Relaxed structures: Co2PtNi3

One point defect at a time was put into Co2PtNi3: Ni vacancy (next to 4 Co, 6 Ni and 2 Pt); Pt vacancy. The perfect cell has 36 atoms. Its lattice was held, and the atoms relaxed.

Co2PtNi3 (Amm2), spin-polarized, relaxed in r2SCAN:
{"group": "Amm2", "cell": {"a": 4.097, "b": 2.59, "c": 13.07}, "sites": [["Co", "2a", 0, 0, 0.2147], ["Co", "2a", 0, 0, 0.5561], ["Ni", "2a", 0, 0, 0.8958], ["Ni", "2b", 0.5, 0, 0.1057], ["Ni", "2b", 0.5, 0, 0.4495], ["Pt", "2b", 0.5, 0, 0.7783]]}

A neutral Ni vacancy (next to 4 Co, 6 Ni and 2 Pt) in Co2PtNi3 (Amm2), 36-atom cell, spin-polarized, relaxed in PBEsol:
{"group": "Imm2", "cell": {"a": 7.709, "b": 8.142, "c": 13.022}, "sites": [["Co", "2a", 0, 0, 0.2153], ["Co", "2a", 0, 0, 0.5563], ["Co", "2b", 0, 0.5, 0.2151], ["Co", "2b", 0, 0.5, 0.5562], ["Co", "4c", 0.1649, 0, 0.0555], ["Co", "4c", 0.1658, 0.5, 0.7151], ["Co", "4c", 0.1666, 0.5, 0.056], ["Co", "4c", 0.1675, 0, 0.7145], ["Ni", "2b", 0, 0.5, 0.8946], ["Ni", "4c", 0.1666, 0, 0.3952], ["Ni", "4c", 0.1669, 0.5, 0.3958], ["Ni", "4d", 0, 0.2492, 0.106], ["Ni", "4d", 0, 0.2503, 0.4488], ["Ni", "8e", 0.1646, 0.2478, 0.9486], ["Ni", "8e", 0.1666, 0.2504, 0.6058], ["Pt", "4d", 0, 0.2452, 0.7805], ["Pt", "8e", 0.1675, 0.2507, 0.2786]]}

A neutral Ni vacancy (next to 4 Co, 6 Ni and 2 Pt) in Co2PtNi3 (Amm2), 36-atom cell, spin-polarized, relaxed in r2SCAN:
{"group": "Imm2", "cell": {"a": 7.771, "b": 8.193, "c": 13.07}, "sites": [["Co", "2a", 0, 0, 0.2148], ["Co", "2a", 0, 0, 0.5567], ["Co", "2b", 0, 0.5, 0.2158], ["Co", "2b", 0, 0.5, 0.5563], ["Co", "4c", 0.1632, 0, 0.0547], ["Co", "4c", 0.1651, 0.5, 0.7154], ["Co", "4c", 0.1652, 0.5, 0.055], ["Co", "4c", 0.1695, 0, 0.7129], ["Ni", "2b", 0, 0.5, 0.894], ["Ni", "4c", 0.1651, 0, 0.396], ["Ni", "4c", 0.1656, 0.5, 0.3974], ["Ni", "4d", 0, 0.2495, 0.106], ["Ni", "4d", 0, 0.2498, 0.4494], ["Ni", "8e", 0.1643, 0.2472, 0.949], ["Ni", "8e", 0.1672, 0.2506, 0.6053], ["Pt", "4d", 0, 0.2441, 0.7804], ["Pt", "8e", 0.1678, 0.2507, 0.279]]}

A neutral Pt vacancy in Co2PtNi3 (Amm2), 36-atom cell, spin-polarized, relaxed in PBEsol:
{"group": "Imm2", "cell": {"a": 7.709, "b": 8.142, "c": 13.022}, "sites": [["Co", "4d", 0, 0.2492, 0.5563], ["Co", "4d", 0, 0.2521, 0.2169], ["Co", "8e", 0.1597, 0.2459, 0.7167], ["Co", "8e", 0.1661, 0.2506, 0.057], ["Ni", "2a", 0, 0, 0.1061], ["Ni", "2a", 0, 0, 0.448], ["Ni", "2b", 0, 0.5, 0.1079], ["Ni", "2b", 0, 0.5, 0.4464], ["Ni", "4c", 0.1614, 0, 0.6074], ["Ni", "4c", 0.1633, 0, 0.9468], ["Ni", "4c", 0.1653, 0.5, 0.9497], ["Ni", "4c", 0.1659, 0.5, 0.6057], ["Ni", "4d", 0, 0.2426, 0.8919], ["Ni", "8e", 0.1694, 0.2515, 0.3947], ["Pt", "2b", 0, 0.5, 0.7792], ["Pt", "4c", 0.1675, 0, 0.2776], ["Pt", "4c", 0.1796, 0.5, 0.278]]}

A neutral Pt vacancy in Co2PtNi3 (Amm2), 36-atom cell, spin-polarized, relaxed in r2SCAN:
{"group": "Imm2", "cell": {"a": 7.771, "b": 8.193, "c": 13.07}, "sites": [["Co", "4d", 0, 0.2487, 0.2151], ["Co", "4d", 0, 0.2507, 0.556], ["Co", "8e", 0.1585, 0.2563, 0.7178], ["Co", "8e", 0.1671, 0.2498, 0.0567], ["Ni", "2a", 0, 0, 0.1067], ["Ni", "2a", 0, 0, 0.4463], ["Ni", "2b", 0, 0.5, 0.1051], ["Ni", "2b", 0, 0.5, 0.4482], ["Ni", "4c", 0.1607, 0.5, 0.6074], ["Ni", "4c", 0.1629, 0.5, 0.9462], ["Ni", "4c", 0.1662, 0, 0.605], ["Ni", "4c", 0.1664, 0, 0.9499], ["Ni", "4d", 0, 0.2557, 0.8941], ["Ni", "8e", 0.1691, 0.2479, 0.3952], ["Pt", "2a", 0, 0, 0.7789], ["Pt", "4c", 0.1679, 0.5, 0.2774], ["Pt", "4c", 0.1786, 0, 0.2776]]}
